Relaxed structures: InGaTa2O8

In InGaTa2O8, every In atom was replaced by Al, Sc, Fe or Bi. Each began in the structure of InGaTa2O8, and the atoms and the lattice relaxed within its symmetry.

AlGaTa2O8 (Cm), relaxed in PBEsol (VASP):
{"group": "Cm", "cell": {"a": 12.346, "b": 3.801, "c": 6.531, "beta": 107.78}, "sites": [["Al", "2a", 0.3007, 0.5, 0.6838], ["Ga", "2a", 0.1975, 0, 0.3159], ["O", "2a", 0.0546, 0, 0.3693], ["O", "2a", 0.1382, 0, 0.0167], ["O", "2a", 0.1419, 0.5, 0.6994], ["O", "2a", 0.2423, 0.5, 0.3624], ["O", "2a", 0.2627, 0, 0.6498], ["O", "2a", 0.3586, 0.5, 0.9765], ["O", "2a", 0.3632, 0, 0.2962], ["O", "2a", 0.4426, 0.5, 0.636], ["Ta", "2a", 0.1043, 0, 0.7261], ["Ta", "2a", 0.3935, 0.5, 0.2678]]}

ScGaTa2O8 (Cm), relaxed in HSE06 (VASP):
{"group": "Cm", "cell": {"a": 12.679, "b": 3.851, "c": 6.732, "beta": 107.34}, "sites": [["Ga", "2a", 0.1932, 0, 0.2974], ["O", "2a", 0.0566, 0, 0.3678], ["O", "2a", 0.1311, 0.5, 0.7056], ["O", "2a", 0.139, 0, 0.0071], ["O", "2a", 0.2421, 0.5, 0.3434], ["O", "2a", 0.2496, 0, 0.6419], ["O", "2a", 0.3645, 0, 0.3043], ["O", "2a", 0.3692, 0.5, 0.0031], ["O", "2a", 0.4486, 0.5, 0.6277], ["Sc", "2a", 0.3029, 0.5, 0.6943], ["Ta", "2a", 0.105, 0, 0.7246], ["Ta", "2a", 0.3981, 0.5, 0.2828]]}

ScGaTa2O8 (Cm), relaxed in PBEsol (VASP):
{"group": "Cm", "cell": {"a": 12.678, "b": 3.857, "c": 6.725, "beta": 107.36}, "sites": [["Ga", "2a", 0.1936, 0, 0.2987], ["O", "2a", 0.0566, 0, 0.3689], ["O", "2a", 0.1313, 0.5, 0.7048], ["O", "2a", 0.1394, 0, 0.0078], ["O", "2a", 0.2416, 0.5, 0.3433], ["O", "2a", 0.2502, 0, 0.6403], ["O", "2a", 0.3644, 0, 0.3046], ["O", "2a", 0.3692, 0.5, 0.0018], ["O", "2a", 0.4481, 0.5, 0.6281], ["Sc", "2a", 0.3027, 0.5, 0.6946], ["Ta", "2a", 0.1052, 0, 0.7235], ["Ta", "2a", 0.3976, 0.5, 0.2837]]}

ScGaTa2O8 (Cm), relaxed in r2SCAN (VASP):
{"group": "Cm", "cell": {"a": 12.688, "b": 3.861, "c": 6.746, "beta": 107.33}, "sites": [["Ga", "2a", 0.1942, 0, 0.2993], ["O", "2a", 0.0566, 0, 0.3671], ["O", "2a", 0.1308, 0.5, 0.7051], ["O", "2a", 0.1396, 0, 0.0083], ["O", "2a", 0.2415, 0.5, 0.3431], ["O", "2a", 0.2498, 0, 0.64], ["O", "2a", 0.3644, 0, 0.3049], ["O", "2a", 0.3687, 0.5, 0.002], ["O", "2a", 0.4485, 0.5, 0.6282], ["Sc", "2a", 0.3027, 0.5, 0.6939], ["Ta", "2a", 0.1051, 0, 0.7255], ["Ta", "2a", 0.3981, 0.5, 0.2825]]}

GaFeTa2O8 (Cm), spin-polarized, relaxed in PBEsol (VASP):
{"group": "Cm", "cell": {"a": 12.56, "b": 3.826, "c": 6.625, "beta": 107.55}, "sites": [["Fe", "2a", 0.3063, 0.5, 0.6967], ["Ga", "2a", 0.195, 0, 0.309], ["O", "2a", 0.0547, 0, 0.3687], ["O", "2a", 0.1338, 0.5, 0.7009], ["O", "2a", 0.1392, 0, 0.0128], ["O", "2a", 0.2415, 0.5, 0.3475], ["O", "2a", 0.2542, 0, 0.6401], ["O", "2a", 0.3643, 0.5, 0.9895], ["O", "2a", 0.3644, 0, 0.2996], ["O", "2a", 0.4455, 0.5, 0.6304], ["Ta", "2a", 0.1058, 0, 0.7253], ["Ta", "2a", 0.3954, 0.5, 0.2795]]}

GaFeTa2O8 (Cm), spin-polarized, relaxed in r2SCAN (VASP):
{"group": "Cm", "cell": {"a": 12.539, "b": 3.829, "c": 6.641, "beta": 107.55}, "sites": [["Fe", "2a", 0.305, 0.5, 0.6937], ["Ga", "2a", 0.1959, 0, 0.3097], ["O", "2a", 0.055, 0, 0.3677], ["O", "2a", 0.1342, 0.5, 0.7016], ["O", "2a", 0.1391, 0, 0.0134], ["O", "2a", 0.2413, 0.5, 0.3483], ["O", "2a", 0.2547, 0, 0.6412], ["O", "2a", 0.3637, 0.5, 0.989], ["O", "2a", 0.3641, 0, 0.3001], ["O", "2a", 0.4456, 0.5, 0.6312], ["Ta", "2a", 0.1055, 0, 0.7274], ["Ta", "2a", 0.3958, 0.5, 0.2767]]}

GaBiTa2O8 (Cm), relaxed in PBEsol (VASP):
{"group": "Cm", "cell": {"a": 12.71, "b": 3.843, "c": 6.18, "beta": 90.65}, "sites": [["Bi", "2a", 0.2655, 0.5, 0.8184], ["Ga", "2a", 0.2057, 0, 0.2934], ["O", "2a", 0.0625, 0, 0.3932], ["O", "2a", 0.0812, 0.5, 0.7297], ["O", "2a", 0.1732, 0, 0.9882], ["O", "2a", 0.2211, 0, 0.6121], ["O", "2a", 0.2541, 0.5, 0.2735], ["O", "2a", 0.3839, 0, 0.2673], ["O", "2a", 0.4124, 0.5, 0.6103], ["O", "2a", 0.4649, 0.5, 0.9931], ["Ta", "2a", 0.0594, 0, 0.7355], ["Ta", "2a", 0.4161, 0.5, 0.2854]]}

GaBiTa2O8 (Cm), relaxed in r2SCAN (VASP):
{"group": "Cm", "cell": {"a": 12.735, "b": 3.84, "c": 6.196, "beta": 90.79}, "sites": [["Bi", "2a", 0.2663, 0.5, 0.8138], ["Ga", "2a", 0.2055, 0, 0.2934], ["O", "2a", 0.0626, 0, 0.3934], ["O", "2a", 0.0813, 0.5, 0.727], ["O", "2a", 0.1715, 0, 0.9895], ["O", "2a", 0.222, 0, 0.6123], ["O", "2a", 0.2543, 0.5, 0.2768], ["O", "2a", 0.3842, 0, 0.2667], ["O", "2a", 0.4124, 0.5, 0.6101], ["O", "2a", 0.464, 0.5, 0.9928], ["Ta", "2a", 0.0592, 0, 0.7384], ["Ta", "2a", 0.4167, 0.5, 0.2858]]}

GaBiTa2O8 (Cm), held on the lattice of InGaTa2O8, relaxed in HSE06 (VASP):
{"group": "Cm", "cell": {"a": 12.926, "b": 3.839, "c": 6.774, "beta": 107.53}, "sites": [["Bi", "2a", 0.3088, 0.5, 0.7214], ["Ga", "2a", 0.185, 0, 0.288], ["O", "2a", 0.0562, 0, 0.3774], ["O", "2a", 0.1157, 0.5, 0.7062], ["O", "2a", 0.143, 0, 0.0012], ["O", "2a", 0.2341, 0, 0.6202], ["O", "2a", 0.2386, 0.5, 0.3251], ["O", "2a", 0.3627, 0, 0.3026], ["O", "2a", 0.4095, 0.5, 0.0336], ["O", "2a", 0.4477, 0.5, 0.6156], ["Ta", "2a", 0.1006, 0, 0.7166], ["Ta", "2a", 0.3981, 0.5, 0.2923]]}

GaBiTa2O8 (Cm), held on the lattice of InGaTa2O8, relaxed in PBEsol (VASP):
{"group": "Cm", "cell": {"a": 12.958, "b": 3.847, "c": 6.77, "beta": 107.55}, "sites": [["Bi", "2a", 0.3085, 0.5, 0.7232], ["Ga", "2a", 0.1851, 0, 0.2894], ["O", "2a", 0.0559, 0, 0.3785], ["O", "2a", 0.1164, 0.5, 0.7061], ["O", "2a", 0.1425, 0, 0.0021], ["O", "2a", 0.2341, 0, 0.6181], ["O", "2a", 0.2384, 0.5, 0.3252], ["O", "2a", 0.3617, 0, 0.3005], ["O", "2a", 0.4124, 0.5, 0.0337], ["O", "2a", 0.4473, 0.5, 0.6152], ["Ta", "2a", 0.1003, 0, 0.7159], ["Ta", "2a", 0.3973, 0.5, 0.2921]]}

GaBiTa2O8 (Cm), held on the lattice of InGaTa2O8, relaxed in r2SCAN (VASP):
{"group": "Cm", "cell": {"a": 12.927, "b": 3.852, "c": 6.789, "beta": 107.51}, "sites": [["Bi", "2a", 0.3086, 0.5, 0.7244], ["Ga", "2a", 0.1859, 0, 0.2898], ["O", "2a", 0.0561, 0, 0.378], ["O", "2a", 0.1141, 0.5, 0.7041], ["O", "2a", 0.1442, 0, 0.0017], ["O", "2a", 0.2343, 0, 0.6179], ["O", "2a", 0.2377, 0.5, 0.3246], ["O", "2a", 0.3619, 0, 0.3013], ["O", "2a", 0.4124, 0.5, 0.0344], ["O", "2a", 0.4467, 0.5, 0.6155], ["Ta", "2a", 0.1001, 0, 0.7166], ["Ta", "2a", 0.3978, 0.5, 0.2917]]}
